Relaxed structures: K2TaNbO6

Hydrostatic pressure was applied to K2TaNbO6. The atoms and the lattice relaxed at each pressure.

K2TaNbO6 (Fm-3m), relaxed in LDA (VASP):
{"group": "Fm-3m", "cell": {"a": 7.919}, "sites": [["K", "8c", 0.25, 0.25, 0.25], ["Nb", "4a", 0, 0, 0], ["O", "24e", 0, 0, 0.2498], ["Ta", "4b", 0, 0, 0.5]]}

K2TaNbO6 (Fm-3m), at 2.5 GPa, relaxed in LDA (VASP):
{"group": "Fm-3m", "cell": {"a": 7.889}, "sites": [["K", "8c", 0.25, 0.25, 0.25], ["Nb", "4a", 0, 0, 0], ["O", "24e", 0, 0, 0.2497], ["Ta", "4b", 0, 0, 0.5]]}

K2TaNbO6 (Fm-3m), at 2.5 GPa, relaxed in r2SCAN (VASP):
{"group": "Fm-3m", "cell": {"a": 7.994}, "sites": [["K", "8c", 0.25, 0.25, 0.25], ["Nb", "4a", 0, 0, 0], ["O", "24e", 0, 0, 0.2512], ["Ta", "4b", 0, 0, 0.5]]}

K2TaNbO6 (Fm-3m), at 2.5 GPa, relaxed in PBEsol (SIESTA):
{"group": "Fm-3m", "cell": {"a": 7.938}, "sites": [["K", "8c", 0.25, 0.25, 0.25], ["Nb", "4a", 0, 0, 0], ["O", "24e", 0, 0, 0.2503], ["Ta", "4b", 0, 0, 0.5]]}

K2TaNbO6 (Fm-3m), at 5 GPa, relaxed in LDA (VASP):
{"group": "Fm-3m", "cell": {"a": 7.86}, "sites": [["K", "8c", 0.25, 0.25, 0.25], ["Nb", "4a", 0, 0, 0], ["O", "24e", 0, 0, 0.2497], ["Ta", "4b", 0, 0, 0.5]]}

K2TaNbO6 (Fm-3m), at 5 GPa, relaxed in r2SCAN (VASP):
{"group": "Fm-3m", "cell": {"a": 7.963}, "sites": [["K", "8c", 0.25, 0.25, 0.25], ["Nb", "4a", 0, 0, 0], ["O", "24e", 0, 0, 0.2512], ["Ta", "4b", 0, 0, 0.5]]}

K2TaNbO6 (Fm-3m), at 5 GPa, relaxed in PBEsol (SIESTA):
{"group": "Fm-3m", "cell": {"a": 7.909}, "sites": [["K", "8c", 0.25, 0.25, 0.25], ["Nb", "4a", 0, 0, 0], ["O", "24e", 0, 0, 0.2502], ["Ta", "4b", 0, 0, 0.5]]}

K2TaNbO6 (Fm-3m), at 7.5 GPa, relaxed in LDA (VASP):
{"group": "Fm-3m", "cell": {"a": 7.832}, "sites": [["K", "8c", 0.25, 0.25, 0.25], ["Nb", "4a", 0, 0, 0], ["O", "24e", 0, 0, 0.2497], ["Ta", "4b", 0, 0, 0.5]]}

K2TaNbO6 (Fm-3m), at 7.5 GPa, relaxed in r2SCAN (VASP):
{"group": "Fm-3m", "cell": {"a": 7.934}, "sites": [["K", "8c", 0.25, 0.25, 0.25], ["Nb", "4a", 0, 0, 0], ["O", "24e", 0, 0, 0.2512], ["Ta", "4b", 0, 0, 0.5]]}

K2TaNbO6 (Fm-3m), at 7.5 GPa, relaxed in PBEsol (SIESTA):
{"group": "Fm-3m", "cell": {"a": 7.879}, "sites": [["K", "8c", 0.25, 0.25, 0.25], ["Nb", "4a", 0, 0, 0], ["O", "24e", 0, 0, 0.2502], ["Ta", "4b", 0, 0, 0.5]]}
